Computed properties of Mg2SnPbS2Se2 (Cm)

This crystal was built from MgPbSSe (C2/m; itself made from PbSe by substitution) by replacing 50% of the Pb by Sn in an ordered pattern.

How was it computed?
The geometry is from HSE06 (our DFT code, 420 eV cutoff) under symmetry constraints. Values from r2SCAN (our DFT code) and r2SCAN+rVV10+SOC (our DFT code) follow a separate relaxation.

Computing times, on virtual CPUs of a shared AMD EPYC server
Method | k-points | One run
HSE06 (our DFT code) | 4×4×3 | 52 s on 2 CPUs
r2SCAN (our DFT code) | 7×7×4 | 1.7 min on 1 CPU
r2SCAN+rVV10+SOC (our DFT code) | 7×7×4 | 91 s on 2 CPUs
HISS (our DFT code) | 4×4×3 | 52 s on 2 CPUs
One run is the wall time to compute the 8-atom cell from scratch, at fixed geometry with those k-points, plus any analysis of its bands, orbitals and charges, which differs between methods. Semilocal runs correct the energies, forces and stresses of HSE06 (our DFT code) and HISS (our DFT code) for a coarse k-mesh, and a single run's time leaves them out.

The formation energy's elemental references include the S8 molecule. The HSE06 k-mesh is coarse, which can put its gap about 0.05 eV off.

What does the calculation predict?
Property | Method and value
Band gap (eV) | HSE06 gives 1.54, r2SCAN gives 1.31, r2SCAN+rVV10+SOC gives 1.06
Formation energy (eV/atom) | HSE06 gives −0.926, r2SCAN gives −1.001, r2SCAN+rVV10+SOC gives −1.004
Volume per atom (Å³) | HSE06 gives 23.07, r2SCAN gives 23.17, r2SCAN+rVV10+SOC gives 22.82
Harmonic-mean electron mass (m_e) | r2SCAN gives 0.314, r2SCAN+rVV10+SOC gives 0.321

In HSE06 the gap is indirect. GAM in the program VASP has no result, as its relaxation didn't settle in 14 steps.

What is known of its stability?
At 0 K, HSE06 finds no imaginary vibration at the zone centre, though the hybrid HISS in our DFT code finds a vibration that is very soft or unstable.

Where are the atoms?
data_Mg2SnPbS2Se2
_symmetry_space_group_name_H-M 'Cm'
_symmetry_Int_Tables_number 8
_cell_length_a 13.863
_cell_length_b 3.962
_cell_length_c 6.781
_cell_angle_alpha 90
_cell_angle_beta 97.54
_cell_angle_gamma 90
loop_
_atom_site_label
_atom_site_fract_x
_atom_site_fract_y
_atom_site_fract_z
Mg1 0.0002 0 0.9962
Mg2 0.5021 0 0.5065
S1 0.0885 0 0.3456
S2 0.9066 0 0.6472
Se1 0.6241 0 0.8712
Se2 0.377 0 0.1151
Sn1 0.2664 0 0.7505
Pb1 0.7351 0 0.2676